Relaxed structures: TaMoNiAl9

Hydrostatic pressure was applied to TaMoNiAl9. The atoms and the lattice relaxed at each pressure.

TaMoNiAl9 (R3), relaxed in PBEsol (VASP):
{"group": "R3", "cell": {"a": 4.879, "c": 26.264}, "sites": [["Al", "3a", 0, 0, 0.1692], ["Al", "3a", 0, 0, 0.3308], ["Al", "3a", 0, 0, 0.6686], ["Al", "9b", 0.0004, 0.659, 0.4178], ["Al", "9b", 0.0161, 0.3494, 0.5825], ["Mo", "3a", 0, 0, 0.0005], ["Ni", "3a", 0, 0, 0.8297], ["Ta", "3a", 0, 0, 0.5005]]}

TaMoNiAl9 (R3), at 5 GPa, relaxed in r2SCAN (VASP):
{"group": "R3", "cell": {"a": 4.811, "c": 26.04}, "sites": [["Al", "3a", 0, 0, 0.1688], ["Al", "3a", 0, 0, 0.3312], ["Al", "3a", 0, 0, 0.6682], ["Al", "9b", 0.0019, 0.6597, 0.4176], ["Al", "9b", 0.0037, 0.3205, 0.9159], ["Mo", "3a", 0, 0, 0.0005], ["Ni", "3a", 0, 0, 0.8301], ["Ta", "3a", 0, 0, 0.5006]]}

TaMoNiAl9 (R3), at 5 GPa, relaxed in PBEsol (VASP):
{"group": "R3", "cell": {"a": 4.814, "c": 26.02}, "sites": [["Al", "3a", 0, 0, 0.169], ["Al", "3a", 0, 0, 0.3311], ["Al", "3a", 0, 0, 0.6684], ["Al", "9b", 0.0011, 0.6595, 0.4177], ["Al", "9b", 0.0018, 0.3191, 0.9158], ["Mo", "3a", 0, 0, 0.0005], ["Ni", "3a", 0, 0, 0.83], ["Ta", "3a", 0, 0, 0.5005]]}

TaMoNiAl9 (R3), at 10 GPa, relaxed in r2SCAN (VASP):
{"group": "R3", "cell": {"a": 4.757, "c": 25.825}, "sites": [["Al", "3a", 0, 0, 0.1687], ["Al", "3a", 0, 0, 0.3314], ["Al", "3a", 0, 0, 0.6681], ["Al", "9b", 0.0025, 0.6601, 0.4176], ["Al", "9b", 0.0048, 0.3217, 0.9159], ["Mo", "3a", 0, 0, 0.0006], ["Ni", "3a", 0, 0, 0.8303], ["Ta", "3a", 0, 0, 0.5006]]}

TaMoNiAl9 (R3), at 10 GPa, relaxed in PBEsol (VASP):
{"group": "R3", "cell": {"a": 4.758, "c": 25.802}, "sites": [["Al", "3a", 0, 0, 0.1688], ["Al", "3a", 0, 0, 0.3312], ["Al", "3a", 0, 0, 0.6682], ["Al", "9b", 0.0018, 0.6598, 0.4176], ["Al", "9b", 0.0032, 0.3205, 0.9159], ["Mo", "3a", 0, 0, 0.0006], ["Ni", "3a", 0, 0, 0.8302], ["Ta", "3a", 0, 0, 0.5006]]}

TaMoNiAl9 (R3), at 20 GPa, relaxed in r2SCAN (VASP):
{"group": "R3", "cell": {"a": 4.669, "c": 25.45}, "sites": [["Al", "3a", 0, 0, 0.1684], ["Al", "3a", 0, 0, 0.3316], ["Al", "3a", 0, 0, 0.6678], ["Al", "9b", 0.0035, 0.6607, 0.4175], ["Al", "9b", 0.0063, 0.3234, 0.916], ["Mo", "3a", 0, 0, 0.0006], ["Ni", "3a", 0, 0, 0.8306], ["Ta", "3a", 0, 0, 0.5006]]}

TaMoNiAl9 (R3), at 20 GPa, relaxed in PBEsol (VASP):
{"group": "R3", "cell": {"a": 4.666, "c": 25.422}, "sites": [["Al", "3a", 0, 0, 0.3321], ["Al", "3a", 0, 0, 0.6685], ["Al", "3a", 0, 0, 0.8315], ["Al", "9b", 0.009, 0.6729, 0.9158], ["Al", "9b", 0.016, 0.3443, 0.7507], ["Mo", "3a", 0, 0, 0.9994], ["Ni", "3a", 0, 0, 0.1694], ["Ta", "3a", 0, 0, 0.4994]]}
